Computed properties of MgScInSi (Pmmm)

This crystal was derived from MgScInAl (Pmmm) by replacing Al by Si.

How was it computed?
Our DFT code relaxed the cell in r2SCAN, with our DFT code's soft PAW datasets, plane waves to 500 eV, Gaussian smearing of 0.1 eV. A copy was also relaxed with PBEsol (our DFT code).

Computing times, on virtual CPUs of a shared AMD EPYC server
Method | k-points | One run
r2SCAN (our DFT code) | 8×8×8 | 27 s on 1 CPU
PBEsol (our DFT code) | 8×8×8 | 23 s on 1 CPU
OFR2 (VASP) | 8×8×8 | not given
HSE06 (our DFT code) | 7×7×7 | 41 s on 2 CPUs
HSE12s (our DFT code) | 7×7×7 | 36 s on 2 CPUs
One run is the wall time to compute the 4-atom cell from scratch, at fixed geometry with those k-points, plus any analysis of its bands, orbitals and charges, which differs between methods.

The plasma energy is the unscreened one, from the bands' slopes on the Fermi surface, which was sampled on a fine grid of its own, and not on the k-mesh. It is not the plasmon's energy, which is shifted by transitions between bands. Among metals that have been measured, Drude fits to optical data mostly come within 10% of such values for simple and noble metals. They are up to about 40% lower for transition metals and their compounds, and lower still for strongly correlated ones. The mean over directions is a root mean square. The resistivity is only the part that phonons cause in a perfect, ordered crystal, by the Boltzmann equation with harmonic phonons and no thermal expansion. In tests, half of 74 compounds measured 1.1 to 2 times r2SCAN's value, or 1.2 to 2.1 times PBEsol's, in part from their defects. A quarter measured more, carbides often several times as much, and a few about a third less than was computed. The mean over directions is the inverse of the mean conductivity, and is near a polycrystal's value.

Where are the atoms?
The crystal is orthorhombic (Pmmm). Its primitive cell in POSCAR format:
MgScInSi
1.0
4.1027 0 0
0 4.2334 0
0 0 4.4845
Mg Si Sc In
1 1 1 1
Direct
0 0.5 0.5
0.5 0.5 0
0 0 0
0.5 0 0.5

What is known of its stability?
At 0 K, r2SCAN finds an imaginary vibration in a supercell of 864 atoms, which may only come from too few k-points, though PBEsol finds no imaginary vibration in a supercell of 108 atoms.

What does the calculation predict?
Method | Formation energy (eV/atom) | Volume per atom (Å³) | Resistivity from phonons at 300 K (mean over directions), in μΩ cm | Drude plasma energy (mean over directions), in eV
r2SCAN | −0.328 | 19.47 | n/a | 5.91
PBEsol | −0.350 | 19.02 | 18.34 | 5.92

It has no band gap in r2SCAN. It has none in HSE06 or HSE12s either.